Monoclinic Nb6AsPS12 from first principles

This crystal was built from Sb3AsS6 (P21/m) by replacing Sb by Nb, then replacing 50% of the As by P in an ordered pattern.

How was it computed?
The geometry is from r2SCAN (VASP, 450 eV cutoff) under symmetry constraints. Single-point runs followed with the hybrid HSE06 (VASP).

Computing times, on virtual CPUs of a shared Intel Xeon server
Method | k-points | One run
r2SCAN (VASP) | 3×9×3 | not given
r2SCAN (GPAW) | 3×9×3 | 31 min on 8 CPUs
MVS (VASP) | 3×9×3 | not given
HSE06 (VASP) | 4×10×4 | not given
One run is the wall time to compute the 20-atom cell from scratch, at fixed geometry with those k-points, plus any analysis of its bands, orbitals and charges, which differs between methods. HSE06 (VASP) takes its exact exchange from every second k-point along each axis.

A machine-learned potential finds that this structure, once disturbed, distorts and gains at least 6 meV per atom. The formation energy's elemental references include orthorhombic P and the S8 molecule. HSE06 tends to make a metal's bands too wide and its moments too large, so a GGA is often nearer to measurement. The density of states is a broadened average over interpolated bands, and can be 20% or more from the value at the Fermi level itself. The k-mesh alone can make changes of about 3% in the density of states, so its trend here is hardly resolved.

Where are the atoms?
The crystal is monoclinic (Pm). Its primitive cell in POSCAR format:
Nb6AsPS12
1.0
10.3166 0 -0.2172
0 3.4562 0
-3.3879 0 10.5176
S P As Nb
12 1 1 6
Direct
0.0543 0.75 0.3618
0.9466 0.25 0.6427
0.1256 0.75 0.9236
0.8716 0.25 0.0798
0.262 0.75 0.6881
0.7409 0.25 0.3169
0.504 0.75 0.1583
0.5067 0.25 0.8421
0.6264 0.75 0.4978
0.3735 0.25 0.5027
0.7548 0.75 0.794
0.2439 0.25 0.2061
0.6446 0.75 0.9228
0.3463 0.25 0.0553
0.047 0.75 0.1118
0.9492 0.25 0.8915
0.4978 0.75 0.6614
0.5033 0.25 0.3389
0.8779 0.75 0.4716
0.1236 0.25 0.5328

What does the calculation predict?
Method | Formation energy (eV/atom) | Volume per atom (Å³) | Density of states within 0.4 eV of E_F (states/eV per atom)
r2SCAN | −0.862 | 18.62 | 0.42
HSE06 | n/a | n/a | 0.26

It has no band gap in r2SCAN, and the states at the Fermi level are mainly Nb d. It has none in HSE06 either. The tight-binding model GFN1-xTB has no result, as it relaxes the crystal to another structure.

What is known of its stability?
At 0 K, the machine-learned potential PET-MAD-S 1.6 finds it unstable, with imaginary vibration at the zone centre (down to 259i cm⁻¹).